Sr2FeMoS6 (Fm-3m)

This crystal was modelled from Sr2FeMoO6 (I4/mmm) by replacing O by S.

Method
The geometry is from PBEsol (VASP, 520 eV cutoff) under symmetry constraints.

Computing times, on virtual CPUs of a shared Intel Xeon server
Method | k-points | One run
PBEsol (VASP) | 7×7×7 | 3.1 min on 4 CPUs
r2SCAN+rVV10 (VASP) | 7×7×7 | 29 min on 2 CPUs
One run is the wall time to compute the 10-atom cell from scratch, at fixed geometry with those k-points, plus any analysis of its bands, orbitals and charges, which differs between methods.

A machine-learned potential finds that this structure, once disturbed, distorts and gains at least 128 meV per atom. The formation energy's elemental references include the S8 molecule. The density of states is a broadened average over interpolated bands, and can be 20% or more from the value at the Fermi level itself. The spins were started parallel, and another order may lie lower.

Properties
Formation energy (eV/atom): PBEsol gives −0.942
Spin moment per atom (μB): PBEsol gives 0.31
Volume per atom (Å³): PBEsol gives 20.20
Density of states at E_F (states/eV per atom): PBEsol gives 0.73

It has no band gap in PBEsol, and the states at the Fermi level are mainly Fe d, Mo d and S p.

Structure
The crystal is cubic (Fm-3m). Its primitive cell in extended XYZ format, in Å:
10
Lattice="-3.2929 3.2929 4.6568 3.2929 -3.2929 4.6568 3.2929 3.2929 -4.6568" pbc="T T T"
S 0 0 2.297
S 0 0 7.016
S 1.625 1.625 0
S 1.668 -1.668 4.657
S 1.668 1.668 4.657
S -1.668 1.668 4.657
Fe 0 0 0
Sr 0 3.293 2.328
Sr 3.293 0 2.328
Mo 0 0 4.657